Relaxed structures: ZrMoSeTe3

In ZrMoSeTe3, every Mo atom was replaced by Sn, W or Re. Each began in the structure of ZrMoSeTe3, and the atoms and the lattice relaxed within its symmetry.

ZrSnSeTe3 (P3m1), unstable to distortion according to a learned potential, relaxed in rVV10:
{"group": "P3m1", "cell": {"a": 3.847, "c": 14.597}, "sites": [["Se", "1b", "1/3", "2/3", 0.1272], ["Sn", "1b", "1/3", "2/3", 0.7556], ["Te", "1a", 0, 0, 0.6052], ["Te", "1a", 0, 0, 0.9055], ["Te", "1b", "1/3", "2/3", 0.3711], ["Zr", "1a", 0, 0, 0.2355]]}

ZrWSeTe3 (P3m1), relaxed in r2SCAN+rVV10:
{"group": "P3m1", "cell": {"a": 3.673, "c": 13.867}, "sites": [["Se", "1b", "1/3", "2/3", 0.12], ["Te", "1a", 0, 0, 0.6288], ["Te", "1a", 0, 0, 0.8811], ["Te", "1b", "1/3", "2/3", 0.379], ["W", "1b", "1/3", "2/3", 0.755], ["Zr", "1a", 0, 0, 0.2363]]}

ZrWSeTe3 (P3m1), relaxed in rVV10:
{"group": "P3m1", "cell": {"a": 3.722, "c": 13.846}, "sites": [["Se", "1b", "1/3", "2/3", 0.1179], ["Te", "1a", 0, 0, 0.6264], ["Te", "1a", 0, 0, 0.884], ["Te", "1b", "1/3", "2/3", 0.3808], ["W", "1b", "1/3", "2/3", 0.7552], ["Zr", "1a", 0, 0, 0.2358]]}

ZrReSeTe3 (P3m1), unstable to distortion according to a learned potential, relaxed in rVV10:
{"group": "P3m1", "cell": {"a": 3.771, "c": 13.489}, "sites": [["Re", "1b", "1/3", "2/3", 0.7551], ["Se", "1b", "1/3", "2/3", 0.1158], ["Te", "1a", 0, 0, 0.6302], ["Te", "1a", 0, 0, 0.8796], ["Te", "1b", "1/3", "2/3", 0.3832], ["Zr", "1a", 0, 0, 0.2361]]}
